Relaxed structures: MgCd3S3Se

Films of MgCd3S3Se with (010) faces were cut to different thicknesses. Each has the bulk's composition, and bare surfaces. Indices refer to the conventional cell of the ordered crystal (Cm). The in-plane lattice was held at the bulk's, and all atoms relaxed.

MgCd3S3Se (Cm), relaxed in PBEsol:
{"group": "Cm", "cell": {"a": 13.721, "b": 4.139, "c": 7.147, "beta": 100.1}, "sites": [["Cd", "2a", 0.0031, 0.5, 0.4948], ["Cd", "2a", 0.004, 0, 0.0076], ["Cd", "2a", 0.2516, 0.5, 0.251], ["Mg", "2a", 0.2412, 0, 0.746], ["S", "2a", 0.1898, 0.5, 0.5667], ["S", "2a", 0.1904, 0, 0.0601], ["S", "2a", 0.4387, 0.5, 0.3141], ["Se", "2a", 0.4312, 0, 0.8097]]}

The (010) surface of MgCd3S3Se (Cm), 4.1 Å film, relaxed in HSE06:
16
Lattice="7.2067 0.0014 0 -2.4234 13.6366 0 0 0 15.0694" pbc="T T F"
Se 1.387 1.039 6.116
S 6.218 4.42 6.392
S 3.791 7.788 6.394
S 1.302 11.133 6.456
Mg 0.985 3.312 7.117
Cd 1.018 13.489 7.137
Cd 3.391 10.079 7.234
Cd 5.84 6.703 7.255
Cd 4.603 3.261 7.836
Cd 4.628 13.521 7.814
Cd 2.23 6.67 7.932
Mg -0.226 10.13 7.953
S 2.514 4.315 8.613
S 5.003 0.969 8.676
S 5.007 11.238 8.677
Se 0.175 7.857 8.954

The (010) surface of MgCd3S3Se (Cm), 4.1 Å film, relaxed in PBEsol:
16
Lattice="7.1465 0 0 -2.4057 13.5079 0 0 0 15.0694" pbc="T T F"
Se 1.387 1.014 6.102
S 6.147 4.382 6.357
S 3.775 7.727 6.386
S 1.294 11.035 6.432
Mg 0.958 3.27 7.144
Cd 1.018 13.363 7.163
Cd 5.794 6.63 7.28
Cd 3.348 9.988 7.264
Cd 4.551 3.234 7.805
Cd 4.591 13.384 7.79
Cd 2.221 6.609 7.907
Mg -0.245 10.024 7.926
S 2.497 4.281 8.637
S 4.978 0.973 8.683
S 4.944 11.136 8.713
Se 0.185 7.768 8.968

The (010) surface of MgCd3S3Se (Cm), 4.1 Å film, relaxed in r2SCAN:
16
Lattice="7.1959 0 0 -2.4223 13.6256 0 0 0 15.0694" pbc="T T F"
Se 1.39 1.038 6.108
S 6.208 4.417 6.377
S 3.792 7.786 6.379
S 1.298 11.127 6.456
Mg 0.977 3.304 7.12
Cd 3.379 10.068 7.249
Cd 1.013 13.48 7.156
Cd 5.828 6.689 7.271
Cd 4.591 3.255 7.82
Cd 4.617 13.502 7.798
Cd 2.224 6.667 7.913
Mg -0.234 10.116 7.949
S 2.509 4.314 8.613
S 5.003 0.973 8.69
S 4.997 11.23 8.692
Se 0.179 7.851 8.961

The (010) surface of MgCd3S3Se (Cm), 6.2 Å film, relaxed in HSE06:
24
Lattice="7.2067 0.0014 0 -2.4234 13.6366 0 0 0 17.1388" pbc="T T F"
Se 1.192 0.941 6.247
S 6.097 4.251 6.411
S 3.597 7.674 6.362
S 1.201 11.082 6.48
Mg 1.058 3.372 6.841
Cd 5.788 6.653 6.791
Cd 1.024 13.509 6.828
Cd 3.413 10.08 6.877
Cd 0.159 0.125 8.569
S 4.928 0.93 8.569
Cd 4.965 3.487 8.569
S 2.488 4.296 8.569
Cd 2.582 6.881 8.569
Se 0.102 7.826 8.569
Mg 0.1 10.411 8.569
S 4.952 11.169 8.569
Mg 1.058 3.372 10.298
Cd 5.788 6.653 10.348
Cd 3.413 10.08 10.262
Cd 1.024 13.509 10.31
S 6.097 4.251 10.728
S 1.201 11.082 10.659
S 3.597 7.674 10.776
Se 1.192 0.941 10.892

The (010) surface of MgCd3S3Se (Cm), 6.2 Å film, relaxed in PBEsol:
24
Lattice="7.1465 0 0 -2.4057 13.5079 0 0 0 17.1388" pbc="T T F"
Se 1.176 0.911 6.241
S 6.023 4.199 6.398
S 3.554 7.598 6.36
S 1.184 10.975 6.464
Cd 5.717 6.576 6.843
Mg 1.054 3.342 6.855
Cd 3.366 9.978 6.929
Cd 1.008 13.377 6.882
Cd 0.185 0.148 8.569
S 4.91 0.936 8.569
Cd 4.95 3.471 8.569
S 2.496 4.268 8.569
Cd 2.586 6.825 8.569
Se 0.116 7.747 8.569
Mg 0.108 10.325 8.569
S 4.908 11.084 8.569
Cd 3.366 9.978 10.209
Mg 1.054 3.342 10.283
Cd 5.717 6.576 10.296
Cd 1.008 13.377 10.256
S 6.023 4.199 10.741
S 1.184 10.975 10.675
S 3.554 7.598 10.779
Se 1.176 0.911 10.898

The (010) surface of MgCd3S3Se (Cm), 6.2 Å film, relaxed in r2SCAN:
24
Lattice="7.1959 0 0 -2.4223 13.6256 0 0 0 17.1388" pbc="T T F"
Se 1.193 0.94 6.238
S 6.083 4.242 6.401
S 3.582 7.664 6.354
S 1.191 11.07 6.478
Mg 1.059 3.37 6.835
Cd 5.767 6.639 6.811
Cd 1.018 13.495 6.849
Cd 3.398 10.066 6.899
Cd 0.179 0.139 8.569
S 4.936 0.936 8.569
Cd 4.963 3.492 8.569
S 2.484 4.292 8.569
Cd 2.588 6.876 8.569
Se 0.106 7.822 8.569
Mg 0.096 10.4 8.569
S 4.948 11.17 8.569
Cd 3.398 10.066 10.24
Mg 1.059 3.37 10.304
Cd 5.767 6.639 10.327
Cd 1.018 13.495 10.29
S 6.083 4.242 10.737
S 1.191 11.07 10.66
S 3.582 7.664 10.785
Se 1.193 0.94 10.901

The (010) surface of MgCd3S3Se (Cm), 8.3 Å film, relaxed in HSE06:
32
Lattice="7.2067 0.0014 0 -2.4234 13.6366 0 0 0 19.2082" pbc="T T F"
Se 1.217 0.96 6.13
S 3.609 7.662 6.315
S 6.097 4.263 6.416
S 1.2 11.089 6.465
Cd 5.766 6.647 6.925
Cd 0.974 13.5 6.926
Mg 1.001 3.316 6.98
Cd 3.365 10.028 6.972
Cd 0.059 0.033 8.295
Cd 2.517 6.831 8.419
Cd 4.886 3.457 8.459
Mg 0.058 10.38 8.467
S 4.893 0.904 8.632
S 2.45 4.28 8.648
S 4.918 11.129 8.6
Se 0.07 7.808 8.683
Se 1.282 0.99 10.525
S 6.13 4.311 10.608
S 3.681 7.722 10.576
S 1.238 11.098 10.56
Mg 1.27 3.561 10.741
Cd 3.675 10.275 10.749
Cd 3.729 0.013 10.789
Cd -1.153 6.851 10.913
Cd 4.577 3.209 12.236
Mg -0.211 10.134 12.229
Cd 2.186 6.682 12.282
Cd 4.555 13.465 12.283
S 2.412 4.271 12.744
S 4.886 11.081 12.792
S 4.821 0.844 12.893
Se 0.005 7.778 13.078

The (010) surface of MgCd3S3Se (Cm), 8.3 Å film, relaxed in PBEsol:
32
Lattice="7.1465 0 0 -2.4057 13.5079 0 0 0 19.2082" pbc="T T F"
Se 1.207 0.933 6.126
S 3.576 7.588 6.326
S 6.021 4.216 6.416
S 1.193 10.99 6.438
Mg 0.978 3.271 7.033
Cd 5.698 6.568 7.003
Cd 3.316 9.923 7.032
Cd 0.954 13.369 6.988
Cd 0.068 0.035 8.285
Cd 2.513 6.773 8.429
Mg 0.065 10.292 8.45
Cd 4.851 3.434 8.467
S 4.867 0.904 8.649
S 4.871 11.031 8.617
S 2.446 4.25 8.677
Se 0.08 7.731 8.715
Se 1.283 0.977 10.493
S 1.243 11.004 10.532
S 6.073 4.277 10.591
S 3.664 7.658 10.559
Cd 3.648 10.188 10.741
Cd 3.715 0.019 10.78
Mg 1.268 3.538 10.758
Cd -1.135 6.789 10.923
Cd 4.519 3.169 12.176
Cd 2.157 6.615 12.22
Mg -0.225 10.025 12.175
Cd 4.495 13.322 12.206
S 2.396 4.236 12.77
S 4.818 10.97 12.792
S 4.779 0.834 12.882
Se 0.004 7.687 13.083

The (010) surface of MgCd3S3Se (Cm), 8.3 Å film, relaxed in r2SCAN:
32
Lattice="7.1959 0 0 -2.4223 13.6256 0 0 0 19.2082" pbc="T T F"
Se 1.22 0.959 6.116
S 3.599 7.652 6.302
S 6.081 4.256 6.409
S 1.193 11.081 6.467
Mg 0.998 3.312 6.973
Cd 5.744 6.632 6.958
Cd 3.348 10.008 6.998
Cd 0.963 13.488 6.955
Cd 0.068 0.037 8.282
Cd 2.52 6.825 8.414
Cd 4.881 3.46 8.462
Mg 0.057 10.37 8.471
S 4.895 0.908 8.646
S 2.444 4.275 8.647
S 4.912 11.125 8.604
Se 0.075 7.803 8.695
Se 1.286 0.991 10.514
S 6.123 4.312 10.604
S 3.684 7.721 10.562
S 1.233 11.088 10.561
Mg 1.268 3.557 10.737
Cd 3.67 10.273 10.746
Cd 3.731 0.012 10.794
Cd -1.143 6.85 10.926
Cd 4.559 3.195 12.21
Mg -0.213 10.125 12.235
Cd 4.533 13.445 12.25
Cd 2.175 6.675 12.253
S 2.404 4.268 12.741
S 4.87 11.069 12.799
S 4.811 0.839 12.906
Se 0.009 7.772 13.092

The (010) surface of MgCd3S3Se (Cm), 10.3 Å film, relaxed in HSE06:
40
Lattice="7.2067 0.0014 0 -2.4234 13.6366 0 0 0 21.2776" pbc="T T F"
Se 1.174 0.935 6.163
S 3.556 7.644 6.318
S 6.063 4.217 6.409
S 1.17 11.063 6.504
Cd 5.724 6.61 6.808
Mg 0.991 3.314 6.939
Cd 3.352 10.017 6.947
Cd 0.954 13.481 6.874
Cd 0.075 0.047 8.39
Cd 4.89 3.449 8.507
Cd 2.517 6.836 8.478
Se 0.059 7.804 8.52
Mg 0.054 10.38 8.545
S 4.887 0.898 8.56
S 2.448 4.276 8.604
S 4.911 11.126 8.571
Cd 3.72 0.012 10.639
Se 1.24 0.962 10.639
Mg 1.27 3.551 10.639
S 6.109 4.274 10.639
Cd -1.178 6.827 10.639
S 3.632 7.704 10.639
Cd 3.657 10.28 10.639
S 1.209 11.087 10.639
S 4.887 0.898 12.718
S 2.448 4.276 12.674
Mg 0.054 10.38 12.732
S 4.911 11.126 12.707
Cd 4.89 3.449 12.77
Cd 2.517 6.836 12.799
Se 0.059 7.804 12.758
Cd 0.075 0.047 12.887
Mg 0.991 3.314 14.339
Cd 3.352 10.017 14.331
Cd 0.954 13.481 14.404
Cd 5.724 6.61 14.47
S 1.17 11.063 14.774
S 6.063 4.217 14.869
S 3.556 7.644 14.959
Se 1.174 0.935 15.114

The (010) surface of MgCd3S3Se (Cm), 10.3 Å film, relaxed in PBEsol:
40
Lattice="7.1465 0 0 -2.4057 13.5079 0 0 0 21.2776" pbc="T T F"
Se 1.156 0.9 6.174
S 3.515 7.572 6.335
S 5.984 4.162 6.41
S 1.153 10.956 6.497
Cd 5.649 6.528 6.88
Cd 0.931 13.346 6.95
Mg 0.974 3.272 6.978
Cd 3.302 9.914 7.018
Cd 0.087 0.055 8.405
Cd 4.863 3.425 8.522
Cd 2.513 6.781 8.495
Se 0.066 7.723 8.539
S 4.859 0.898 8.584
S 2.451 4.249 8.614
Mg 0.058 10.29 8.553
S 4.862 11.032 8.593
Cd 3.699 0.017 10.639
Se 1.235 0.949 10.639
Mg 1.275 3.533 10.639
S 6.053 4.236 10.639
Cd -1.169 6.765 10.639
S 3.604 7.638 10.639
Cd 3.629 10.188 10.639
S 1.21 10.99 10.639
S 4.859 0.898 12.694
S 2.451 4.249 12.664
Se 0.066 7.723 12.738
Mg 0.058 10.29 12.724
S 4.862 11.032 12.684
Cd 4.863 3.425 12.755
Cd 2.513 6.781 12.783
Cd 0.087 0.055 12.873
Mg 0.974 3.272 14.299
Cd 3.302 9.914 14.26
Cd 0.931 13.346 14.328
Cd 5.649 6.528 14.397
S 1.153 10.956 14.78
S 5.984 4.162 14.867
S 3.515 7.572 14.943
Se 1.156 0.9 15.104

The (010) surface of MgCd3S3Se (Cm), 10.3 Å film, relaxed in r2SCAN:
40
Lattice="7.1959 0 0 -2.4223 13.6256 0 0 0 21.2776" pbc="T T F"
Se 1.173 0.933 6.155
S 3.54 7.633 6.311
S 6.046 4.206 6.402
S 1.162 11.052 6.504
Cd 5.699 6.593 6.835
Mg 0.989 3.31 6.934
Cd 0.944 13.468 6.899
Cd 3.335 9.999 6.974
Cd 0.088 0.053 8.389
Cd 4.885 3.451 8.511
Cd 2.519 6.832 8.48
Se 0.06 7.8 8.522
Mg 0.052 10.37 8.547
S 4.89 0.902 8.566
S 2.443 4.273 8.603
S 4.905 11.122 8.576
Cd 3.722 0.01 10.639
Se 1.244 0.963 10.639
Mg 1.274 3.549 10.639
S 6.103 4.272 10.639
Cd -1.175 6.823 10.639
S 3.626 7.701 10.639
Cd 3.649 10.278 10.639
S 1.202 11.076 10.639
S 4.89 0.902 12.711
S 2.443 4.273 12.675
Mg 0.052 10.37 12.731
S 4.905 11.122 12.702
Cd 4.885 3.451 12.767
Cd 2.519 6.832 12.797
Se 0.06 7.8 12.755
Cd 0.088 0.053 12.889
Mg 0.989 3.31 14.344
Cd 3.335 9.999 14.303
Cd 5.699 6.593 14.443
Cd 0.944 13.468 14.379
S 1.162 11.052 14.773
S 6.046 4.206 14.876
S 3.54 7.633 14.967
Se 1.173 0.933 15.122
